HfTiTe4 (Imma)

HfTiTe4 was modelled from HfTiTe4 (P2/m) by rearranging the Ti and Hf atoms into a pattern of space group P2/c, then relaxing it anew from a structure of space group Imma.

r2SCAN+D3(BJ): meta-GGA DFT (our DFT code), gave the structure
rVV10: plane-wave DFT (our DFT code), relaxed for itself

Computing times, on virtual CPUs of a shared AMD EPYC server
Method | k-points | One run
r2SCAN+D3(BJ) (our DFT code) | 5×5×5 | 2.6 min on 1 CPU
r2SCAN+D3(BJ) (VASP) | 5×5×5 | not given
rVV10 (our DFT code) | 5×5×5 | 93 s on 1 CPU
r2SCAN+rVV10 (VASP) | 5×5×5 | not given
v2-sregTM (VASP) | 5×5×5 | not given
HSE06+D3(BJ) (our DFT code) | 5×5×5 | 2.1 min on 12 CPUs
HSE12s (our DFT code) | 5×5×5 | 1.9 min on 12 CPUs
One run is the wall time to compute the 12-atom cell from scratch, at fixed geometry with those k-points, plus any analysis of its bands, orbitals and charges, which differs between methods.

The density of states is a broadened average over interpolated bands, and can be 20% or more from the value at the Fermi level itself. In r2SCAN+D3(BJ) another structure, of space group P2/c, lies 28 meV/atom lower.

The crystal is orthorhombic (Imma). Its primitive cell in POSCAR format:
HfTiTe4
1.0
-3.9333 3.9978 5.5962
3.9333 -3.9978 5.5962
3.9333 3.9978 -5.5962
Ti Te Hf
2 8 2
Direct
0 0.5 0
0 0 0.5
0.7579 0.2555 0.5024
0.2421 0.7445 0.4976
0.2531 0.2555 0.9976
0.7469 0.7445 0.0024
0.2499 0.7391 0.9892
0.7501 0.2609 0.0108
0.2499 0.2607 0.5108
0.7501 0.7393 0.4892
0.5 0 0.5
0 0 0

Property | r2SCAN+D3(BJ) | rVV10
Formation energy (eV/atom) | −0.867 | −0.667
Volume per atom (Å³) | 29.33 | 30.28
Density of states within 0.4 eV of E_F (states/eV per atom) | 0.34 | 0.45

It has no band gap in r2SCAN+D3(BJ), and the states at the Fermi level are mainly Ti d and Te p.